Orthorhombic CrGe2SeS2 from first principles

This crystal was built from SnGe2Te3 (Immm; itself made from GeTe by substitution) by replacing Sn by Pb, then replacing Te by Se, then replacing Pb by Cr, then replacing 66.7% of the Se by S in an ordered pattern.

How was it computed?
We optimised the atoms and lattice with plane-wave r2SCAN in VASP, keeping the symmetry. For comparison we relaxed it with PBEsol (VASP) and the machine-learned potential PET-OMat-S.

Computing times, on virtual CPUs of a shared Intel Xeon server
Method | k-points | One run
r2SCAN (VASP) | 10×10×10 | not given
r2SCAN (GPAW) | 10×10×10 | 9.9 min on 8 CPUs
PBEsol (VASP) | 10×10×10 | not given
SCAN (VASP) | 10×10×10 | not given
PET-OMat-S | n/a | under 1 s on 1 CPU
One run is the wall time to compute the 6-atom cell from scratch, at fixed geometry with those k-points, plus any analysis of its bands, orbitals and charges, which differs between methods.

A machine-learned potential finds that this structure, once disturbed, distorts and gains at least 49 meV per atom. The formation energy's elemental references include the S8 molecule. The density of states is a broadened average over interpolated bands, and can be 20% or more from the value at the Fermi level itself. Bulk CrGe2SeS2 was computed with parallel spins. At its relaxed geometry under PBEsol, one antiparallel start ends about 145 meV per magnetic atom higher, and no other order was tried.

Where are the atoms?
The crystal is orthorhombic (Immm). Its primitive cell in extended XYZ format, in Å:
6
Lattice="-3.7965 0 0 0 5.3648 0 1.8983 -2.6824 -5.6766" pbc="T T T"
Ge 0 0 -3.716
Ge -1.898 2.682 -1.961
Cr 0 0 0
Se 0 2.682 0
S 0 2.682 -3.934
S -1.898 0 -1.743

What does the calculation predict?
Method | Formation energy (eV/atom) | Spin moment per atom (μB) | Volume per atom (Å³) | Density of states within 0.4 eV of E_F (states/eV per atom)
r2SCAN | −0.328 | 0.67 | 19.27 | 0.25
PBEsol | −0.253 | 0.67 | 18.51 | 0.27
PET-OMat-S | −0.228 | n/a | 19.61 | n/a

It has no band gap in r2SCAN, and the states at the Fermi level are mainly Cr d.

What is known of its stability?
At 0 K, PET-OMat-S finds it unstable, with imaginary vibration at the zone centre (down to 114i cm⁻¹).